Relaxed structures: InAl3P3Sb

In InAl3P3Sb, a fraction x of the Al atoms was replaced by Ga. Every composition used one cell of 16 atoms with 6 of these sites, and the atoms and the lattice relaxed.

InAl3P3Sb (Cm), relaxed in r2SCAN (VASP):
{"group": "Cm", "cell": {"a": 7.038, "b": 4.065, "c": 13.541, "beta": 99.99}, "sites": [["Al", "2a", 0.0063, 0, 0.0189], ["Al", "2a", 0.2464, 0, 0.7393], ["Al", "2a", 0.2497, 0.5, 0.249], ["In", "2a", 0.4983, 0, 0.4947], ["P", "2a", 0.0624, 0.5, 0.6871], ["P", "2a", 0.0655, 0, 0.1965], ["P", "2a", 0.3086, 0.5, 0.4257], ["Sb", "2a", 0.3129, 0, 0.9386]]}

InAl3P3Sb (Cm), relaxed in PBEsol (VASP):
{"group": "Cm", "cell": {"a": 7.024, "b": 4.058, "c": 13.508, "beta": 100.0}, "sites": [["Al", "2a", 0.2503, 0, 0.7509], ["Al", "2a", 0.2538, 0.5, 0.2613], ["Al", "2a", 0.4937, 0.5, 0.9809], ["In", "2a", 0.0016, 0.5, 0.5052], ["P", "2a", 0.1911, 0, 0.5737], ["P", "2a", 0.4343, 0.5, 0.8029], ["P", "2a", 0.4378, 0, 0.3132], ["Sb", "2a", 0.1873, 0.5, 0.0619]]}

In2Al5GaP6Sb2 (Pm), relaxed in PBEsol (VASP):
{"group": "Pm", "cell": {"a": 7.017, "b": 4.054, "c": 13.49, "beta": 100.02}, "sites": [["Al", "1a", 0.2492, 0, 0.7512], ["Al", "1a", 0.7536, 0, 0.261], ["Al", "1b", 0.2535, 0.5, 0.2608], ["Al", "1b", 0.4939, 0.5, 0.9795], ["Al", "1b", 0.7519, 0.5, 0.7518], ["Ga", "1a", 0.994, 0, 0.9829], ["In", "1a", 0.5018, 0, 0.5056], ["In", "1b", 0.0015, 0.5, 0.5049], ["P", "1a", 0.1906, 0, 0.5738], ["P", "1a", 0.4375, 0, 0.313], ["P", "1a", 0.9349, 0, 0.805], ["P", "1b", 0.4341, 0.5, 0.8019], ["P", "1b", 0.6918, 0.5, 0.5742], ["P", "1b", 0.9375, 0.5, 0.3127], ["Sb", "1a", 0.6865, 0, 0.0611], ["Sb", "1b", 0.1876, 0.5, 0.0607]]}

InAlGa2P3Sb (Pm), relaxed in r2SCAN (VASP):
{"group": "Pm", "cell": {"a": 7.029, "b": 4.061, "c": 13.521, "beta": 100.03}, "sites": [["Al", "1b", 0.4941, 0.5, 0.9804], ["Al", "1b", 0.7521, 0.5, 0.7517], ["Ga", "1a", 0.249, 0, 0.7508], ["Ga", "1a", 0.7524, 0, 0.259], ["Ga", "1a", 0.9944, 0, 0.9835], ["Ga", "1b", 0.2522, 0.5, 0.2589], ["In", "1a", 0.5024, 0, 0.5055], ["In", "1b", 0.0016, 0.5, 0.505], ["P", "1a", 0.1911, 0, 0.5738], ["P", "1a", 0.4372, 0, 0.3132], ["P", "1a", 0.935, 0, 0.8058], ["P", "1b", 0.4352, 0.5, 0.8036], ["P", "1b", 0.6923, 0.5, 0.5749], ["P", "1b", 0.9371, 0.5, 0.313], ["Sb", "1a", 0.6864, 0, 0.0606], ["Sb", "1b", 0.1877, 0.5, 0.0604]]}

InAlGa2P3Sb (Pm), relaxed in PBEsol (VASP):
{"group": "Pm", "cell": {"a": 7.011, "b": 4.047, "c": 13.484, "beta": 100.01}, "sites": [["Al", "1b", 0.4936, 0.5, 0.9797], ["Al", "1b", 0.7518, 0.5, 0.7518], ["Ga", "1a", 0.2484, 0, 0.7504], ["Ga", "1a", 0.7534, 0, 0.2601], ["Ga", "1a", 0.9943, 0, 0.9832], ["Ga", "1b", 0.2533, 0.5, 0.2601], ["In", "1a", 0.5018, 0, 0.5053], ["In", "1b", 0.001, 0.5, 0.5045], ["P", "1a", 0.1905, 0, 0.5734], ["P", "1a", 0.4377, 0, 0.3133], ["P", "1a", 0.9354, 0, 0.8057], ["P", "1b", 0.4338, 0.5, 0.8024], ["P", "1b", 0.692, 0.5, 0.5744], ["P", "1b", 0.9377, 0.5, 0.3129], ["Sb", "1a", 0.687, 0, 0.0614], ["Sb", "1b", 0.1882, 0.5, 0.0614]]}

In2AlGa5P6Sb2 (Pm), relaxed in PBEsol (VASP):
{"group": "Pm", "cell": {"a": 7.006, "b": 4.045, "c": 13.485, "beta": 100.0}, "sites": [["Al", "1b", 0.4941, 0.5, 0.9797], ["Ga", "1a", 0.2488, 0, 0.7507], ["Ga", "1a", 0.7535, 0, 0.2602], ["Ga", "1a", 0.9937, 0, 0.9831], ["Ga", "1b", 0.2533, 0.5, 0.2597], ["Ga", "1b", 0.7517, 0.5, 0.7513], ["In", "1a", 0.5016, 0, 0.5053], ["In", "1b", 0.0013, 0.5, 0.5046], ["P", "1a", 0.1905, 0, 0.5737], ["P", "1a", 0.4377, 0, 0.3132], ["P", "1a", 0.9352, 0, 0.806], ["P", "1b", 0.4343, 0.5, 0.8027], ["P", "1b", 0.6918, 0.5, 0.5741], ["P", "1b", 0.9378, 0.5, 0.313], ["Sb", "1a", 0.6869, 0, 0.0617], ["Sb", "1b", 0.1878, 0.5, 0.0609]]}

InGa3P3Sb (Cm), relaxed in r2SCAN (VASP):
{"group": "Cm", "cell": {"a": 7.021, "b": 4.057, "c": 13.505, "beta": 100.02}, "sites": [["Ga", "2a", 0.2504, 0, 0.7516], ["Ga", "2a", 0.2527, 0.5, 0.2587], ["Ga", "2a", 0.4939, 0.5, 0.9822], ["In", "2a", 0.0022, 0.5, 0.5052], ["P", "2a", 0.1919, 0, 0.5743], ["P", "2a", 0.4351, 0.5, 0.8056], ["P", "2a", 0.4375, 0, 0.3127], ["Sb", "2a", 0.1863, 0.5, 0.0597]]}

InGa3P3Sb (Cm), relaxed in PBEsol (VASP):
{"group": "Cm", "cell": {"a": 6.997, "b": 4.043, "c": 13.463, "beta": 100.01}, "sites": [["Ga", "2a", 0.2505, 0, 0.7516], ["Ga", "2a", 0.2533, 0.5, 0.2596], ["Ga", "2a", 0.4939, 0.5, 0.9818], ["In", "2a", 0.0015, 0.5, 0.5049], ["P", "2a", 0.1912, 0, 0.5741], ["P", "2a", 0.435, 0.5, 0.8051], ["P", "2a", 0.4377, 0, 0.3126], ["Sb", "2a", 0.1868, 0.5, 0.0604]]}
